Relaxed structures: CoSnCl5F

Hydrostatic pressure was applied to CoSnCl5F. The atoms and the lattice relaxed at each pressure.

CoSnCl5F (P1), spin-polarized, relaxed in HSE06:
8
Lattice="3.129 1.8033 5.5219 -2.9545 1.9431 5.3766 0.2079 -3.4893 5.3649" pbc="T T T"
Cl -0.762 -1.59 6.686
Cl 2.104 0.186 6.776
Cl -1.021 1.888 6.908
Sn 0.096 0.131 8.173
F -1.497 -0.206 9.401
Cl 1.286 -1.526 9.531
Cl 1.069 1.898 9.559
Co -2.684 -1.427 10.629

CoSnCl5F (P1), spin-polarized, relaxed in r2SCAN+rVV10:
8
Lattice="3.0594 1.7646 5.4824 -2.879 1.8733 5.3418 0.1836 -3.4083 5.3357" pbc="T T T"
Cl -0.817 -1.576 6.621
Cl 2.103 0.115 6.736
Cl -0.976 1.9 6.829
Sn 0.077 0.116 8.13
F -1.526 -0.154 9.355
Cl 1.233 -1.572 9.487
Cl 1.123 1.876 9.484
Co -2.64 -1.437 10.596

CoSnCl5F (P1), spin-polarized, relaxed in HISS:
8
Lattice="3.1079 1.7922 5.505 -2.9344 1.9341 5.3591 0.2095 -3.4576 5.3434" pbc="T T T"
Cl -0.762 -1.566 6.673
Cl 2.093 0.184 6.758
Cl -1.005 1.882 6.894
Sn 0.103 0.139 8.14
F -1.483 -0.192 9.363
Cl 1.263 -1.513 9.494
Cl 1.067 1.877 9.529
Co -2.66 -1.395 10.578

CoSnCl5F (P1), at 0.5 GPa, spin-polarized, relaxed in HSE06:
8
Lattice="3.1087 1.7885 5.5076 -2.9336 1.923 5.3632 0.2036 -3.4667 5.3546" pbc="T T T"
Cl -0.777 -1.585 6.67
Cl 2.101 0.162 6.759
Cl -1.007 1.887 6.89
Sn 0.095 0.126 8.154
F -1.5 -0.193 9.382
Cl 1.265 -1.54 9.512
Cl 1.087 1.882 9.535
Co -2.67 -1.426 10.606

CoSnCl5F (P1), at 0.5 GPa, spin-polarized, relaxed in PBEsol:
8
Lattice="3.0402 1.7531 5.4139 -2.8866 1.8549 5.2916 0.1644 -3.3983 5.2831" pbc="T T T"
Cl -0.816 -1.602 6.504
Cl 2.108 0.131 6.677
Cl -1.009 1.894 6.72
Sn 0.041 0.102 8.054
F -1.576 -0.177 9.269
Cl 1.242 -1.586 9.393
Cl 1.08 1.915 9.381
Co -2.679 -1.486 10.536

CoSnCl5F (P1), at 0.5 GPa, spin-polarized, relaxed in r2SCAN:
8
Lattice="3.0755 1.7754 5.4908 -2.8992 1.8905 5.3511 0.1873 -3.4286 5.3422" pbc="T T T"
Cl -0.802 -1.581 6.632
Cl 2.103 0.136 6.746
Cl -0.992 1.898 6.842
Sn 0.077 0.12 8.142
F -1.522 -0.171 9.367
Cl 1.25 -1.56 9.496
Cl 1.103 1.891 9.5
Co -2.656 -1.44 10.613

CoSnCl5F (P1), at 0.5 GPa, spin-polarized, relaxed in r2SCAN+rVV10:
8
Lattice="3.045 1.756 5.4698 -2.8623 1.8585 5.3297 0.1793 -3.3918 5.3254" pbc="T T T"
Cl -0.826 -1.571 6.607
Cl 2.1 0.101 6.72
Cl -0.966 1.898 6.812
Sn 0.077 0.113 8.112
F -1.528 -0.144 9.336
Cl 1.22 -1.58 9.469
Cl 1.135 1.864 9.462
Co -2.628 -1.435 10.575

CoSnCl5F (P1), at 0.5 GPa, spin-polarized, relaxed in HISS:
8
Lattice="3.0865 1.7766 5.4925 -2.9124 1.9117 5.3479 0.2039 -3.4355 5.3364" pbc="T T T"
Cl -0.781 -1.563 6.66
Cl 2.087 0.155 6.743
Cl -0.988 1.88 6.877
Sn 0.101 0.131 8.125
F -1.487 -0.178 9.348
Cl 1.243 -1.528 9.48
Cl 1.085 1.859 9.507
Co -2.645 -1.396 10.563

CoSnCl5F (P1), at 1 GPa, spin-polarized, relaxed in HSE06:
8
Lattice="3.088 1.777 5.4951 -2.9131 1.9044 5.3527 0.1972 -3.4457 5.3458" pbc="T T T"
Cl -0.793 -1.579 6.656
Cl 2.096 0.14 6.744
Cl -0.993 1.888 6.873
Sn 0.092 0.122 8.138
F -1.505 -0.179 9.365
Cl 1.245 -1.551 9.497
Cl 1.101 1.867 9.513
Co -2.656 -1.424 10.591

CoSnCl5F (P1), at 1 GPa, spin-polarized, relaxed in PBEsol:
8
Lattice="3.0233 1.7434 5.4039 -2.8677 1.8404 5.2815 0.1613 -3.3771 5.2737" pbc="T T T"
Cl -0.828 -1.594 6.492
Cl 2.105 0.115 6.664
Cl -0.995 1.895 6.706
Sn 0.041 0.101 8.039
F -1.578 -0.161 9.253
Cl 1.227 -1.593 9.379
Cl 1.094 1.902 9.363
Co -2.663 -1.479 10.517

CoSnCl5F (P1), at 1 GPa, spin-polarized, relaxed in r2SCAN:
8
Lattice="3.0595 1.7657 5.4791 -2.8817 1.875 5.34 0.1829 -3.4109 5.3331" pbc="T T T"
Cl -0.813 -1.577 6.619
Cl 2.1 0.119 6.732
Cl -0.98 1.897 6.826
Sn 0.076 0.117 8.126
F -1.525 -0.159 9.35
Cl 1.235 -1.569 9.48
Cl 1.115 1.878 9.48
Co -2.644 -1.438 10.593

CoSnCl5F (P1), at 1 GPa, spin-polarized, relaxed in r2SCAN+rVV10:
8
Lattice="3.0323 1.7483 5.458 -2.8471 1.8455 5.318 0.1759 -3.3766 5.3153" pbc="T T T"
Cl -0.834 -1.568 6.593
Cl 2.097 0.089 6.705
Cl -0.956 1.897 6.796
Sn 0.077 0.111 8.096
F -1.53 -0.133 9.318
Cl 1.146 1.853 9.441
Cl 1.209 -1.586 9.451
Co -2.616 -1.434 10.554

CoSnCl5F (P1), at 1 GPa, spin-polarized, relaxed in HISS:
8
Lattice="3.0671 1.7655 5.4804 -2.8933 1.8937 5.3377 0.1976 -3.4156 5.328" pbc="T T T"
Cl -0.797 -1.558 6.647
Cl 2.082 0.135 6.729
Cl -0.976 1.88 6.86
Sn 0.098 0.127 8.11
F -1.491 -0.165 9.332
Cl 1.224 -1.539 9.466
Cl 1.098 1.845 9.486
Co -2.633 -1.394 10.548

CoSnCl5F (P1), at 2 GPa, spin-polarized, relaxed in HSE06:
8
Lattice="3.0545 1.7581 5.471 -2.8786 1.8729 5.3314 0.1868 -3.408 5.3268" pbc="T T T"
Cl -0.819 -1.569 6.629
Cl 2.087 0.107 6.715
Cl -0.971 1.888 6.839
Sn 0.089 0.116 8.106
F -1.512 -0.154 9.329
Cl 1.213 -1.567 9.464
Cl 1.123 1.844 9.471
Co -2.633 -1.419 10.557

CoSnCl5F (P1), at 2 GPa, spin-polarized, relaxed in PBEsol:
8
Lattice="2.9955 1.7272 5.3843 -2.834 1.8148 5.261 0.156 -3.3412 5.2552" pbc="T T T"
Cl -0.845 -1.581 6.468
Cl 2.101 0.09 6.639
Cl -0.971 1.896 6.679
Sn 0.042 0.098 8.009
F -1.581 -0.134 9.222
Cl 1.202 -1.604 9.349
Cl 1.121 1.88 9.326
Co -2.635 -1.468 10.477

CoSnCl5F (P1), at 2 GPa, spin-polarized, relaxed in r2SCAN:
8
Lattice="3.0331 1.7493 5.4559 -2.8514 1.8483 5.3176 0.1758 -3.3796 5.3138" pbc="T T T"
Cl -0.83 -1.569 6.592
Cl 2.094 0.094 6.703
Cl -0.961 1.894 6.794
Sn 0.076 0.111 8.094
F -1.53 -0.138 9.314
Cl 1.211 -1.582 9.447
Cl 1.137 1.855 9.439
Co -2.621 -1.434 10.553

CoSnCl5F (P1), at 2 GPa, spin-polarized, relaxed in r2SCAN+rVV10:
8
Lattice="3.0106 1.7349 5.4358 -2.8199 1.8225 5.2956 0.1703 -3.3499 5.296" pbc="T T T"
Cl -0.846 -1.561 6.567
Cl 2.092 0.069 6.677
Cl -0.939 1.892 6.765
Sn 0.077 0.107 8.065
F -1.532 -0.115 9.283
Cl 1.191 -1.596 9.418
Cl 1.166 1.834 9.401
Co -2.595 -1.431 10.513

CoSnCl5F (P1), at 2 GPa, spin-polarized, relaxed in HISS:
8
Lattice="3.0362 1.7472 5.4577 -2.8597 1.8632 5.3169 0.1882 -3.3817 5.3107" pbc="T T T"
Cl -0.821 -1.55 6.621
Cl 2.074 0.102 6.699
Cl -0.955 1.879 6.829
Sn 0.096 0.119 8.08
F -1.497 -0.143 9.299
Cl 1.195 -1.555 9.436
Cl 1.122 1.821 9.446
Co -2.61 -1.391 10.516
